Relaxed structures: Y4Pt4GaSn

The Ga and Sn atoms of Y4Pt4GaSn were arranged in different patterns on the sites that they share. All patterns used one cell of 20 atoms with 4 of these sites, and the atoms and the lattice relaxed.

Y4Pt4GaSn (P4/m), relaxed in r2SCAN (VASP):
{"group": "P4/m", "cell": {"a": 7.684, "c": 3.648}, "sites": [["Ga", "1b", 0, 0, 0.5], ["Pt", "4k", 0.1321, 0.3724, 0.5], ["Sn", "1d", 0.5, 0.5, 0.5], ["Y", "4j", 0.1621, 0.6825, 0]]}

Y4Pt4GaSn (P4/m), relaxed in PBEsol (VASP):
{"group": "P4/m", "cell": {"a": 7.6, "c": 3.622}, "sites": [["Ga", "1b", 0, 0, 0.5], ["Pt", "4k", 0.1316, 0.3717, 0.5], ["Sn", "1d", 0.5, 0.5, 0.5], ["Y", "4j", 0.1624, 0.6815, 0]]}

Y4Pt4GaSn (P4/mbm), relaxed in PBEsol (VASP):
{"group": "P4/mbm", "cell": {"a": 7.598, "c": 7.253}, "sites": [["Ga", "2a", 0, 0, 0], ["Pt", "4g", 0.1309, 0.3691, 0], ["Pt", "4h", 0.1294, 0.3706, 0.5], ["Sn", "2b", 0, 0, 0.5], ["Y", "8k", 0.1718, 0.6718, 0.2479]]}

Y4Pt4GaSn (P4/mnc), relaxed in PBEsol (VASP):
{"group": "P4/mnc", "cell": {"a": 7.593, "c": 7.263}, "sites": [["Ga", "2a", 0, 0, 0], ["Pt", "8h", 0.1252, 0.3649, 0], ["Sn", "2b", 0, 0, 0.5], ["Y", "8g", 0.172, 0.672, 0.25]]}
